Relaxed structures: BaRu2As2

The amount of Zn in BaRu2As2 was varied, by putting it in place of one As atom in cells of 25 and 10 atoms. In each cell the atoms and the lattice relaxed.

Zn substituting for As in BaRu2As2 (I4/mmm), 10% Zn, relaxed in r2SCAN (VASP):
{"group": "I4", "cell": {"a": 9.437, "c": 12.016}, "sites": [["As", "2a", 0, 0, 0.3595], ["As", "8c", 0.0985, 0.2978, 0.8452], ["As", "8c", 0.0987, 0.2962, 0.1515], ["Ba", "2a", 0, 0, 0.9973], ["Ba", "8c", 0.1016, 0.3039, 0.5003], ["Ru", "4b", 0, 0.5, 0.248], ["Ru", "8c", 0.0978, 0.8019, 0.2541], ["Ru", "8c", 0.1035, 0.7944, 0.749], ["Zn", "2a", 0, 0, 0.6469]]}

Zn substituting for As in BaRu2As2 (I4/mmm), 10% Zn, relaxed in PBEsol (VASP):
{"group": "I4", "cell": {"a": 9.39, "c": 11.618}, "sites": [["As", "2a", 0, 0, 0.3646], ["As", "8c", 0.0987, 0.2977, 0.849], ["As", "8c", 0.0995, 0.2966, 0.1488], ["Ba", "2a", 0, 0, 0.9978], ["Ba", "8c", 0.102, 0.3046, 0.5002], ["Ru", "4b", 0, 0.5, 0.2485], ["Ru", "8c", 0.0976, 0.8019, 0.2545], ["Ru", "8c", 0.1023, 0.7963, 0.7487], ["Zn", "2a", 0, 0, 0.636]]}

Zn substituting for As in BaRu2As2 (I4/mmm), 25% Zn, relaxed in r2SCAN (VASP):
10
Lattice="4.3361 4.3361 0 -4.3034 4.3034 0 -2.1681 -2.1681 5.7099" pbc="T T T"
Ba 0.016 4.32 0.036
As -2.152 2.152 1.681
Zn 2.168 2.168 1.779
Ru -2.144 0.074 2.873
Ru -0.074 2.144 2.873
Ru -4.229 2.159 2.873
Ru -2.159 4.229 2.873
As 0.016 4.32 3.873
As 0 0 4.004
Ba 2.168 2.168 5.685

Zn substituting for As in BaRu2As2 (I4/mmm), 25% Zn, relaxed in PBEsol (VASP):
10
Lattice="4.2963 4.2963 0 -4.2661 4.2661 0 -2.1482 -2.1482 5.5407" pbc="T T T"
Ba 0.015 4.281 0.027
As -2.133 2.133 1.612
Zn 2.148 2.148 1.599
Ru -2.122 0.053 2.793
Ru -4.213 2.144 2.793
Ru -0.053 2.122 2.793
Ru -2.144 4.213 2.793
As 0.015 4.281 3.814
As 0 0 3.953
Ba 2.148 2.148 5.525
